Relaxed structures: MgTi2O5

In MgTi2O5, one Mg atom in 6 was replaced by Fe or Te. All runs used one cell of 48 atoms, in which the atoms and the lattice relaxed.

Fe substituting for Mg in MgTi2O5 (Cmcm), 1 in 6, spin-polarized, relaxed in r2SCAN:
{"group": "Amm2", "cell": {"a": 10.024, "b": 11.2, "c": 9.72}, "sites": [["Fe", "2a", 0, 0, 0.5275], ["Mg", "2b", 0.5, 0, 0.1372], ["Mg", "4d", 0, 0.1662, 0.0288], ["Mg", "4e", 0.5, 0.1673, 0.6375], ["O", "2a", 0, 0, 0.1168], ["O", "2b", 0.5, 0, 0.5506], ["O", "4c", 0.1364, 0, 0.3802], ["O", "4c", 0.1906, 0, 0.6482], ["O", "4c", 0.3123, 0, 0.0197], ["O", "4c", 0.3627, 0, 0.287], ["O", "4d", 0, 0.1677, 0.6191], ["O", "4e", 0.5, 0.1665, 0.0503], ["O", "8f", 0.1373, 0.1664, 0.8797], ["O", "8f", 0.1879, 0.1666, 0.1464], ["O", "8f", 0.3126, 0.1665, 0.5195], ["O", "8f", 0.3633, 0.168, 0.7871], ["Ti", "4c", 0.1832, 0, 0.199], ["Ti", "4c", 0.3183, 0, 0.4663], ["Ti", "8f", 0.1834, 0.1666, 0.7001], ["Ti", "8f", 0.3172, 0.1668, 0.9661]]}

Fe substituting for Mg in MgTi2O5 (Cmcm), 1 in 6, spin-polarized, relaxed in PBEsol:
{"group": "Amm2", "cell": {"a": 9.997, "b": 11.19, "c": 9.695}, "sites": [["Fe", "2a", 0, 0, 0.5282], ["Mg", "2b", 0.5, 0, 0.1367], ["Mg", "4d", 0, 0.1664, 0.0297], ["Mg", "4e", 0.5, 0.1675, 0.6364], ["O", "2a", 0, 0, 0.1185], ["O", "2b", 0.5, 0, 0.5495], ["O", "4c", 0.1352, 0, 0.3815], ["O", "4c", 0.1912, 0, 0.6478], ["O", "4c", 0.3112, 0, 0.0201], ["O", "4c", 0.3623, 0, 0.2874], ["O", "4d", 0, 0.1663, 0.6188], ["O", "4e", 0.5, 0.1661, 0.0489], ["O", "8f", 0.1371, 0.166, 0.8794], ["O", "8f", 0.1875, 0.1667, 0.1467], ["O", "8f", 0.3121, 0.1667, 0.5194], ["O", "8f", 0.3634, 0.168, 0.7871], ["Ti", "4c", 0.1833, 0, 0.1993], ["Ti", "4c", 0.3175, 0, 0.467], ["Ti", "8f", 0.184, 0.1664, 0.6996], ["Ti", "8f", 0.3163, 0.1667, 0.9662]]}

Te substituting for Mg in MgTi2O5 (Cmcm), 1 in 6, spin-polarized, relaxed in r2SCAN:
48
Lattice="5.5781 4.8524 0 -5.6744 4.9636 0 0 0 10.1141" pbc="T T T"
O -1.945 7.962 0.533
Ti 1.844 3.455 0.625
Ti -1.894 3.668 0.561
O -0.064 3.134 0.724
O 1.769 7.937 0.651
Ti -0.129 8.564 0.676
O -0.024 0.502 1.109
O 2.157 5.294 1.121
O -1.933 5.378 1.137
Mg -0.024 1.912 2.532
O -2.007 2.561 2.532
O 1.875 2.741 2.532
Te 1.812 6.595 2.532
Mg -1.992 6.821 2.532
O -0.302 7.964 2.532
O 2.157 5.294 3.944
O -1.933 5.378 3.927
O -0.024 0.502 3.955
O -0.064 3.134 4.341
Ti 1.844 3.455 4.439
O 1.769 7.937 4.414
Ti -0.129 8.564 4.389
Ti -1.894 3.668 4.504
O -1.945 7.962 4.531
O 1.815 1.846 5.669
Ti -1.923 6.278 5.748
O -0.053 6.719 5.715
Ti -0.052 1.302 5.765
O -1.887 1.886 5.753
Ti 1.807 6.206 5.814
O 1.749 4.445 6.187
O -1.929 4.488 6.217
O -0.111 9.38 6.221
O -0.004 2.146 7.589
Mg -1.862 3.022 7.589
Mg 1.836 3 7.589
O -1.976 7.089 7.589
O 1.807 7.051 7.589
Mg -0.083 7.909 7.589
O 1.749 4.445 8.991
O -1.929 4.488 8.962
O -0.111 9.38 8.958
Ti -0.052 1.302 9.413
O -1.887 1.886 9.425
Ti 1.807 6.206 9.364
Ti -1.923 6.278 9.431
O 1.815 1.846 9.51
O -0.053 6.719 9.464

Te substituting for Mg in MgTi2O5 (Cmcm), 1 in 6, spin-polarized, relaxed in PBEsol (doubtful):
48
Lattice="5.5863 4.8412 0 -5.6668 4.9338 0 0 0 10.0954" pbc="T T T"
Ti 1.851 3.45 0.623
Ti -1.883 3.647 0.551
O -1.941 7.935 0.553
O 1.795 7.917 0.649
O -0.058 3.109 0.691
Ti -0.116 8.524 0.655
O -0.023 0.491 1.115
O -1.92 5.348 1.137
O 2.12 5.276 1.113
Mg -0.019 1.908 2.528
O -1.971 2.604 2.528
O 1.865 2.76 2.528
Te 1.82 6.64 2.528
Mg -1.979 6.805 2.528
O -0.244 7.881 2.528
O -0.023 0.491 3.94
O -1.92 5.348 3.918
O 2.12 5.276 3.942
O -0.058 3.109 4.364
Ti 1.851 3.45 4.432
O 1.795 7.917 4.407
Ti -0.116 8.524 4.4
Ti -1.883 3.647 4.504
O -1.941 7.935 4.503
Ti -0.048 1.307 5.745
O 1.831 1.836 5.659
O -1.896 1.867 5.736
Ti -1.916 6.254 5.73
O -0.045 6.7 5.682
Ti 1.817 6.18 5.795
O 1.761 4.423 6.182
O -1.922 4.469 6.209
O -0.096 9.341 6.209
O -0.005 2.122 7.575
Mg -1.866 2.987 7.575
Mg 1.84 2.969 7.575
O -1.954 7.026 7.575
O 1.81 6.999 7.575
Mg -0.07 7.867 7.575
O -1.922 4.469 8.941
O -0.096 9.341 8.942
O 1.761 4.423 8.969
Ti -0.048 1.307 9.406
O -1.896 1.867 9.415
Ti 1.817 6.18 9.356
Ti -1.916 6.254 9.421
O 1.831 1.836 9.492
O -0.045 6.7 9.468
